Relaxed structures: Zr11VO24

Biaxial strain was applied to Zr11VO24 in the (001) plane. Positive strain is tensile. Indices refer to the conventional cell of the ordered crystal (Pmm2). On the tetragonal axes of the simpler crystal in which V and Zr aren't told apart, (001) is of the type {001}. The atoms and the rest of the lattice relaxed, so that the only stress is the imposed one.

Zr11VO24 (Pmm2), spin-polarized, relaxed in PBE:
{"group": "Pmm2", "cell": {"a": 7.262, "b": 10.746, "c": 5.282}, "sites": [["O", "1a", 0, 0, 0.0619], ["O", "1a", 0, 0, 0.5726], ["O", "1c", 0.5, 0, 0.0748], ["O", "1c", 0.5, 0, 0.5664], ["O", "2f", 0.2095, 0.5, 0.9136], ["O", "2f", 0.2688, 0.5, 0.4144], ["O", "2g", 0, 0.3232, 0.0441], ["O", "2g", 0, 0.3419, 0.5373], ["O", "2h", 0.5, 0.3253, 0.5681], ["O", "2h", 0.5, 0.355, 0.0734], ["O", "4i", 0.2469, 0.1669, 0.4503], ["O", "4i", 0.2673, 0.1694, 0.9508], ["V", "1d", 0.5, 0.5, 0.2756], ["Zr", "1b", 0, 0.5, 0.22], ["Zr", "2e", 0.2554, 0, 0.7597], ["Zr", "2g", 0, 0.1658, 0.261], ["Zr", "2h", 0.5, 0.1744, 0.2527], ["Zr", "4i", 0.2466, 0.3326, 0.7439]]}

Zr11VO24 (Pmm2), +1% biaxial strain in the (001) plane, spin-polarized, relaxed in PBE:
{"group": "Pmm2", "cell": {"a": 7.335, "b": 10.852, "c": 5.251}, "sites": [["O", "1a", 0, 0, 0.0635], ["O", "1a", 0, 0, 0.5742], ["O", "1c", 0.5, 0, 0.0755], ["O", "1c", 0.5, 0, 0.5669], ["O", "2f", 0.2079, 0.5, 0.9134], ["O", "2f", 0.271, 0.5, 0.4156], ["O", "2g", 0, 0.3227, 0.043], ["O", "2g", 0, 0.3426, 0.5365], ["O", "2h", 0.5, 0.3223, 0.5703], ["O", "2h", 0.5, 0.3554, 0.0739], ["O", "4i", 0.2461, 0.167, 0.4497], ["O", "4i", 0.2682, 0.1694, 0.9502], ["V", "1d", 0.5, 0.5, 0.2737], ["Zr", "1b", 0, 0.5, 0.2184], ["Zr", "2e", 0.2558, 0, 0.76], ["Zr", "2g", 0, 0.1657, 0.2611], ["Zr", "2h", 0.5, 0.1743, 0.2532], ["Zr", "4i", 0.2464, 0.3325, 0.7435]]}

Zr11VO24 (Pmm2), +2% biaxial strain in the (001) plane, spin-polarized, relaxed in PBE:
{"group": "Pmm2", "cell": {"a": 7.408, "b": 10.96, "c": 5.22}, "sites": [["O", "1a", 0, 0, 0.0653], ["O", "1a", 0, 0, 0.5761], ["O", "1c", 0.5, 0, 0.0766], ["O", "1c", 0.5, 0, 0.5675], ["O", "2f", 0.2062, 0.5, 0.914], ["O", "2f", 0.2741, 0.5, 0.4177], ["O", "2g", 0, 0.3219, 0.0411], ["O", "2g", 0, 0.3438, 0.535], ["O", "2h", 0.5, 0.3186, 0.5725], ["O", "2h", 0.5, 0.3557, 0.074], ["O", "4i", 0.2449, 0.1672, 0.4494], ["O", "4i", 0.2693, 0.1694, 0.9498], ["V", "1d", 0.5, 0.5, 0.2709], ["Zr", "1b", 0, 0.5, 0.2163], ["Zr", "2e", 0.2562, 0, 0.7605], ["Zr", "2g", 0, 0.1655, 0.261], ["Zr", "2h", 0.5, 0.1742, 0.2537], ["Zr", "4i", 0.2462, 0.3324, 0.7429]]}

Zr11VO24 (Pmm2), +3% biaxial strain in the (001) plane, spin-polarized, relaxed in PBE:
{"group": "Pmm2", "cell": {"a": 7.48, "b": 11.067, "c": 5.187}, "sites": [["O", "1a", 0, 0, 0.0671], ["O", "1a", 0, 0, 0.5782], ["O", "1c", 0.5, 0, 0.0779], ["O", "1c", 0.5, 0, 0.5681], ["O", "2f", 0.2044, 0.5, 0.9159], ["O", "2f", 0.2783, 0.5, 0.4215], ["O", "2g", 0, 0.3206, 0.0372], ["O", "2g", 0, 0.3461, 0.5319], ["O", "2h", 0.5, 0.3141, 0.575], ["O", "2h", 0.5, 0.3562, 0.0738], ["O", "4i", 0.2431, 0.1677, 0.4495], ["O", "4i", 0.271, 0.1693, 0.9496], ["V", "1d", 0.5, 0.5, 0.2676], ["Zr", "1b", 0, 0.5, 0.2136], ["Zr", "2e", 0.2568, 0, 0.7613], ["Zr", "2g", 0, 0.1652, 0.2608], ["Zr", "2h", 0.5, 0.1743, 0.254], ["Zr", "4i", 0.2459, 0.3322, 0.742]]}

Zr11VO24 (Pmm2), +3% biaxial strain in the (001) plane, other dimensions held, spin-polarized, relaxed in PBE:
{"group": "Pmm2", "cell": {"a": 7.48, "b": 11.067, "c": 5.282}, "sites": [["O", "1a", 0, 0, 0.076], ["O", "1a", 0, 0, 0.5856], ["O", "1c", 0.5, 0, 0.0867], ["O", "1c", 0.5, 0, 0.5783], ["O", "2f", 0.2046, 0.5, 0.9054], ["O", "2f", 0.2737, 0.5, 0.4098], ["O", "2g", 0, 0.3227, 0.046], ["O", "2g", 0, 0.3402, 0.5396], ["O", "2h", 0.5, 0.3181, 0.5776], ["O", "2h", 0.5, 0.3554, 0.0787], ["O", "4i", 0.2459, 0.1678, 0.4441], ["O", "4i", 0.269, 0.1693, 0.9448], ["V", "1d", 0.5, 0.5, 0.2684], ["Zr", "1b", 0, 0.5, 0.2094], ["Zr", "2e", 0.2563, 0, 0.7631], ["Zr", "2g", 0, 0.1664, 0.2629], ["Zr", "2h", 0.5, 0.1748, 0.2546], ["Zr", "4i", 0.246, 0.3315, 0.7411]]}
